Relaxed structures: Ti2Fe3Pt4

Films of Ti2Fe3Pt4 with (001) faces were cut to different thicknesses. Each has the bulk's composition, and bare surfaces. Indices refer to the conventional cell of the ordered crystal (C2/m). The in-plane lattice was held at the bulk's, and all atoms relaxed.

Ti2Fe3Pt4 (C2/m), spin-polarized, relaxed in r2SCAN:
{"group": "C2/m", "cell": {"a": 8.608, "b": 3.826, "c": 8.166, "beta": 106.59}, "sites": [["Fe", "2a", 0, 0, 0], ["Fe", "4i", 0.1647, 0.5, 0.5508], ["Pt", "4i", 0.0051, 0, 0.3347], ["Pt", "4i", 0.1685, 0.5, 0.8868], ["Ti", "4i", 0.1636, 0.5, 0.2177]]}

The (001) surface of Ti2Fe3Pt4 (C2/m), 7.7 Å film, spin-polarized, relaxed in PBEsol:
9
Lattice="4.6644 0.0005 0 -1.5535 3.475 0 0 0 19.9097" pbc="T T F"
Fe 3.869 1.73 6.684
Pt 1.517 2.763 7.344
Ti 0.846 0.378 8.187
Pt 3.163 1.414 9.116
Fe 0.854 2.467 9.955
Pt 0.099 0.044 10.793
Ti 2.416 1.08 11.723
Pt 0.191 2.17 12.566
Fe 2.504 3.204 13.226

The (001) surface of Ti2Fe3Pt4 (C2/m), 7.7 Å film, spin-polarized, relaxed in r2SCAN (doubtful):
9
Lattice="4.7097 0.0099 0 -1.5617 3.4931 0 0 0 19.9097" pbc="T T F"
Fe 3.816 1.706 6.62
Pt 1.498 2.765 7.317
Ti 0.837 0.374 8.147
Pt 3.181 1.422 9.111
Fe 0.867 2.483 9.955
Pt 0.115 0.051 10.798
Ti 2.459 1.099 11.762
Pt 0.237 2.201 12.593
Fe 2.628 3.271 13.29

The (001) surface of Ti2Fe3Pt4 (C2/m), 15.3 Å film, spin-polarized, relaxed in PBEsol:
18
Lattice="4.6644 0.0005 0 -1.5535 3.475 0 0 0 27.5695" pbc="T T F"
Fe -0.771 1.74 6.695
Pt 1.544 2.775 7.349
Ti 0.866 0.387 8.222
Pt 3.181 1.422 9.11
Fe 0.859 2.469 9.947
Pt 0.098 0.044 10.815
Ti 2.448 1.094 11.667
Pt 0.173 2.162 12.537
Fe 2.47 3.189 13.403
Fe 1.646 0.736 14.167
Pt -0.721 1.762 15.032
Ti 1.668 2.83 15.902
Pt 0.907 0.406 16.754
Fe 3.257 1.456 17.623
Pt 0.935 2.503 18.46
Ti 0.139 0.062 19.347
Pt 2.572 1.15 20.221
Fe 0.223 2.184 20.875

The (001) surface of Ti2Fe3Pt4 (C2/m), 15.3 Å film, spin-polarized, relaxed in r2SCAN (doubtful):
18
Lattice="4.7097 0.0099 0 -1.5617 3.4931 0 0 0 27.5695" pbc="T T F"
Fe 3.746 1.675 6.523
Pt 1.431 2.735 7.227
Ti 0.754 0.337 8.08
Pt 3.102 1.387 9.001
Fe 0.764 2.437 9.849
Pt 3.144 3.501 10.738
Ti 2.38 1.064 11.585
Pt 0.113 2.146 12.488
Fe 2.468 3.199 13.382
Fe 1.696 0.758 14.188
Pt -0.659 1.801 15.082
Ti 1.784 2.893 15.985
Pt 1.02 0.456 16.832
Fe 3.4 1.52 17.72
Pt 1.062 2.57 18.568
Ti 0.262 0.117 19.489
Pt 2.733 1.222 20.342
Fe 0.418 2.283 21.047

The (001) surface of Ti2Fe3Pt4 (C2/m), 23.0 Å film, spin-polarized, relaxed in PBEsol:
27
Lattice="4.6644 0.0005 0 -1.5535 3.475 0 0 0 35.2293" pbc="T T F"
Fe 3.858 1.725 6.693
Pt 1.51 2.76 7.348
Ti 0.833 0.372 8.22
Pt 3.148 1.408 9.11
Fe 0.828 2.455 9.943
Pt 0.07 0.031 10.814
Ti 2.422 1.083 11.666
Pt 0.148 2.151 12.534
Fe 2.452 3.181 13.41
Fe 1.646 0.736 14.166
Pt -0.72 1.763 15.038
Ti 1.676 2.834 15.925
Pt 0.926 0.414 16.748
Fe 3.262 1.458 17.615
Pt 0.933 2.502 18.481
Ti 0.183 0.082 19.304
Pt 2.58 1.153 20.191
Fe 0.213 2.18 21.064
Fe 2.518 3.21 21.82
Pt 1.711 0.765 22.695
Ti -0.562 1.833 23.563
Pt 1.789 2.885 24.415
Fe 1.031 0.461 25.286
Pt 3.375 1.509 26.12
Ti 1.027 2.544 27.009
Pt 0.349 0.156 27.881
Fe 2.666 1.192 28.537

The (001) surface of Ti2Fe3Pt4 (C2/m), 23.0 Å film, spin-polarized, relaxed in r2SCAN (doubtful):
27
Lattice="4.7097 0.0099 0 -1.5617 3.4931 0 0 0 35.2293" pbc="T T F"
Fe 3.665 1.639 6.443
Pt 1.35 2.699 7.144
Ti 0.672 0.3 8
Pt 3.02 1.35 8.918
Fe 0.683 2.401 9.767
Pt 3.064 3.465 10.655
Ti 2.3 1.028 11.501
Pt 0.031 2.109 12.403
Fe 2.386 3.162 13.301
Fe 1.612 0.721 14.101
Pt -0.746 1.762 14.996
Ti 1.692 2.852 15.91
Pt 0.933 0.417 16.729
Fe 3.296 1.474 17.615
Pt 0.95 2.52 18.501
Ti 0.191 0.085 19.32
Pt 2.629 1.175 20.233
Fe 0.271 2.217 21.128
Fe 2.645 3.278 21.928
Pt 1.852 0.828 22.826
Ti -0.417 1.909 23.728
Pt 1.967 2.975 24.574
Fe 1.2 0.536 25.462
Pt 3.573 1.597 26.311
Ti 1.211 2.637 27.229
Pt 0.533 0.238 28.086
Fe 2.928 1.309 28.787
